Relaxed structures: Ga3AlP4

In Ga3AlP4, every Al atom was replaced by B or In. Each began in the structure of Ga3AlP4, and the atoms and the lattice relaxed within its symmetry.

Ga3AlP4 (R3m), relaxed in LDA (CP2K):
{"group": "R3m", "cell": {"a": 3.826, "c": 37.471}, "sites": [["Al", "3a", 0, 0, 0.2499], ["Ga", "3a", 0, 0, 0.0002], ["Ga", "3a", 0, 0, 0.4998], ["Ga", "3a", 0, 0, 0.75], ["P", "3a", 0, 0, 0.0626], ["P", "3a", 0, 0, 0.3126], ["P", "3a", 0, 0, 0.5625], ["P", "3a", 0, 0, 0.8124]]}

Ga3BP4 (R3m), relaxed in PBEsol (VASP):
{"group": "R3m", "cell": {"a": 3.688, "c": 36.48}, "sites": [["B", "3a", 0, 0, 0.2517], ["Ga", "3a", 0, 0, 0.5045], ["Ga", "3a", 0, 0, 0.7501], ["Ga", "3a", 0, 0, 0.9958], ["P", "3a", 0, 0, 0.0597], ["P", "3a", 0, 0, 0.3053], ["P", "3a", 0, 0, 0.5688], ["P", "3a", 0, 0, 0.8141]]}

Ga3BP4 (R3m), relaxed in LDA (CP2K):
{"group": "R3m", "cell": {"a": 3.667, "c": 36.247}, "sites": [["B", "3a", 0, 0, 0.2518], ["Ga", "3a", 0, 0, 0.5044], ["Ga", "3a", 0, 0, 0.7501], ["Ga", "3a", 0, 0, 0.9958], ["P", "3a", 0, 0, 0.0597], ["P", "3a", 0, 0, 0.3054], ["P", "3a", 0, 0, 0.5688], ["P", "3a", 0, 0, 0.8141]]}
